Relaxed structures: RuO2

In RuO2, a fraction x of the Ru atoms was replaced by Ir. Every composition used one cell of 12 atoms with 4 of these sites, and the atoms and the lattice relaxed.

RuO2 (Pa-3), relaxed in r2SCAN (VASP):
{"group": "Pa-3", "cell": {"a": 4.844}, "sites": [["O", "8c", 0.1491, 0.6491, 0.8509], ["Ru", "4a", 0, 0, 0]]}

IrRu3O8 (R-3), relaxed in r2SCAN (VASP):
{"group": "R-3", "cell": {"a": 6.871, "c": 8.409}, "sites": [["Ir", "3a", 0, 0, 0], ["O", "6c", 0, 0, 0.3506], ["O", "18f", 0.0323, 0.764, 0.1171], ["Ru", "9e", 0, 0.5, 0]]}

IrRu3O8 (R-3), relaxed in PBEsol (Quantum ESPRESSO):
{"group": "R-3", "cell": {"a": 6.83, "c": 8.366}, "sites": [["Ir", "3a", 0, 0, 0], ["O", "6c", 0, 0, 0.351], ["O", "18f", 0.0321, 0.7644, 0.1171], ["Ru", "9e", 0, 0.5, 0]]}

IrRuO4 (P21/c), relaxed in PBEsol (Quantum ESPRESSO):
{"group": "P2_1/c", "cell": {"a": 4.844, "b": 4.843, "c": 4.841, "beta": 90.04}, "sites": [["Ir", "2a", 0, 0, 0], ["O", "4e", 0.1512, 0.6489, 0.1479], ["O", "4e", 0.3523, 0.1494, 0.1507], ["Ru", "2d", 0.5, 0, 0.5]]}

Ir3RuO8 (R-3), relaxed in r2SCAN (VASP):
{"group": "R-3", "cell": {"a": 6.911, "c": 8.466}, "sites": [["Ir", "9d", 0, 0.5, 0.5], ["O", "6c", 0, 0, 0.1499], ["O", "18f", 0.0332, 0.2644, 0.6162], ["Ru", "3b", 0, 0, 0.5]]}

IrO2 (Pa-3), relaxed in r2SCAN (VASP):
{"group": "Pa-3", "cell": {"a": 4.902}, "sites": [["Ir", "4a", 0, 0, 0], ["O", "8c", 0.1508, 0.6508, 0.8492]]}
